Relaxed structures: SrTe2

The amount of Se in SrTe2 was varied, by putting it in place of one Te atom (8-fold site) in cells of 24 and 12 atoms. In each cell the atoms and the lattice relaxed.

SrTe2 (Pnma), relaxed in HSE06 (VASP):
{"group": "Pnma", "cell": {"a": 8.069, "b": 4.414, "c": 11.198}, "sites": [["Sr", "4c", 0.1884, 0.25, 0.8494], ["Te", "4c", 0.1058, 0.25, 0.5447], ["Te", "4c", 0.125, 0.25, 0.1594]]}

SrTe2 (Pnma), relaxed in PBEsol (ABINIT):
{"group": "Pnma", "cell": {"a": 7.941, "b": 4.375, "c": 11.026}, "sites": [["Sr", "4c", 0.1935, 0.25, 0.852], ["Te", "4c", 0.1104, 0.25, 0.5474], ["Te", "4c", 0.1208, 0.25, 0.162]]}

Se substituting for Te (8-fold site) in SrTe2 (Pnma), 6.25% Se, relaxed in HSE06 (VASP):
24
Lattice="0 -8.8012 0 8.0368 -4.4006 0.0266 0.0369 4.4006 11.1627" pbc="T T T"
Te 3.151 -9.941 0.512
Te 3.151 -5.461 0.512
Sr 6.507 -9.924 1.633
Sr 6.507 -5.478 1.633
Te 1.155 -7.701 1.72
Te 0.968 -3.3 1.83
Te 5.058 -7.701 3.806
Te 5.067 -3.3 3.787
Sr 2.546 -5.487 3.937
Sr 2.546 -1.114 3.937
Te 7.192 -9.892 5.085
Te 7.192 -5.51 5.085
Te 0.849 -3.3 6.081
Te 0.871 1.1 6.063
Sr 5.591 -3.3 7.279
Sr 5.552 -7.701 7.431
Te 3.058 -5.493 7.364
Te 3.058 -1.108 7.364
Te 7.073 -5.477 9.428
Te 7.073 -1.124 9.428
Sr 1.555 -3.3 9.451
Sr 1.559 1.1 9.482
Te 4.942 -3.3 10.653
Se 4.662 1.1 10.774

Se substituting for Te (8-fold site) in SrTe2 (Pnma), 6.25% Se, relaxed in PBEsol (ABINIT):
24
Lattice="0 -8.7197 0 7.9024 -4.3598 0.0297 0.0412 4.3598 10.9963" pbc="T T T"
Te 3.084 -9.853 0.523
Te 3.084 -5.406 0.523
Sr 6.356 -9.845 1.595
Sr 6.356 -5.415 1.595
Te 1.076 -7.63 1.731
Te 0.921 -3.27 1.812
Te 4.934 -7.63 3.725
Te 4.936 -3.27 3.725
Sr 2.45 -5.44 3.893
Sr 2.45 -1.1 3.893
Te 7.041 -9.801 4.991
Te 7.041 -5.459 4.991
Te 0.883 -3.27 6.024
Te 0.897 1.09 6.01
Sr 5.538 -3.27 7.153
Sr 5.507 -7.63 7.26
Te 3.037 -5.445 7.282
Te 3.037 -1.095 7.282
Te 6.982 -5.45 9.266
Te 6.982 -1.09 9.266
Sr 1.578 -3.27 9.352
Sr 1.572 1.09 9.372
Te 4.891 -3.27 10.476
Se 4.69 1.09 10.574

Se substituting for Te (8-fold site) in SrTe2 (Pnma), 6.25% Se, relaxed in r2SCAN (VASP):
24
Lattice="0 -8.8563 0 8.063 -4.4282 0.0246 0.0341 4.4282 11.2009" pbc="T T T"
Te 3.143 -9.999 0.52
Te 3.143 -5.499 0.52
Sr 6.493 -9.989 1.63
Sr 6.493 -5.51 1.63
Te 1.12 -7.749 1.728
Te 0.942 -3.321 1.832
Te 5.042 -7.749 3.815
Te 5.052 -3.321 3.798
Sr 2.522 -5.521 3.953
Sr 2.522 -1.121 3.953
Te 7.2 -9.954 5.094
Te 7.2 -5.545 5.094
Te 0.869 -3.321 6.11
Te 0.892 1.107 6.091
Sr 5.641 -3.321 7.303
Te 3.099 -5.53 7.391
Te 3.099 -1.112 7.391
Sr 5.605 -7.749 7.451
Te 7.127 -5.515 9.457
Sr 1.588 -3.321 9.485
Te 7.127 -1.127 9.457
Sr 1.59 1.107 9.516
Te 4.963 -3.321 10.683
Se 4.694 1.107 10.805

Se substituting for Te (8-fold site) in SrTe2 (Pnma), 12.5% Se, relaxed in HSE06 (VASP):
12
Lattice="0 -4.3661 0 -8.0285 0 -0.0543 -0.0758 0 -11.1529" pbc="T T T"
Te -5.028 -1.092 -10.673
Sr -1.67 -1.092 -9.654
Te -6.995 -3.275 -9.436
Te -2.999 -3.275 -7.435
Sr -5.497 -1.092 -7.22
Te -0.892 -1.092 -6.129
Te -7.212 -3.275 -5.152
Te -4.98 -1.092 -3.855
Sr -2.464 -3.275 -3.728
Sr -6.505 -3.275 -1.785
Te -0.954 -1.092 -1.742
Se -3.43 -3.275 -0.437

Se substituting for Te (8-fold site) in SrTe2 (Pnma), 12.5% Se, relaxed in PBEsol (ABINIT):
12
Lattice="0 -4.3352 0 -7.8722 0 -0.0677 -0.0942 0 -10.9642" pbc="T T T"
Te -4.893 -1.084 -10.516
Sr -1.661 -1.084 -9.465
Te -6.929 -3.251 -9.272
Te -3.015 -3.251 -7.304
Sr -5.484 -1.084 -7.128
Te -0.929 -1.084 -6.03
Te -7.05 -3.251 -5.031
Te -4.893 -1.084 -3.768
Sr -2.414 -3.251 -3.75
Sr -6.35 -3.251 -1.702
Te -0.969 -1.084 -1.733
Se -3.212 -3.251 -0.491

Se substituting for Te (8-fold site) in SrTe2 (Pnma), 12.5% Se, relaxed in r2SCAN (VASP):
12
Lattice="0 -4.4006 0 -8.0437 0 -0.054 -0.0753 0 -11.1808" pbc="T T T"
Te -5.039 -1.1 -10.697
Sr -1.701 -1.1 -9.681
Te -7.041 -3.3 -9.461
Te -3.037 -3.3 -7.45
Sr -5.545 -1.1 -7.239
Te -0.914 -1.1 -6.148
Te -7.214 -3.3 -5.154
Te -4.961 -1.1 -3.857
Sr -2.441 -3.3 -3.745
Sr -6.487 -3.3 -1.78
Te -0.934 -1.1 -1.749
Se -3.401 -3.3 -0.447
